Relaxed structures: Hf3WO8

In Hf3WO8, every W atom was replaced by V, Zr or Sn. Each began in the structure of Hf3WO8, and the atoms and the lattice relaxed within its symmetry.

Hf3SnO8 (P-4m2), unstable to distortion according to a learned potential, relaxed in PBEsol (GPAW):
{"group": "P-4m2", "cell": {"a": 3.568, "c": 10.435}, "sites": [["Hf", "1a", 0, 0, 0], ["Hf", "2f", 0.5, 0.5, 0.2478], ["O", "2g", 0, 0.5, 0.0984], ["O", "2g", 0, 0.5, 0.3452], ["O", "2g", 0, 0.5, 0.5986], ["O", "2g", 0, 0.5, 0.8501], ["Sn", "1d", 0, 0, 0.5]]}
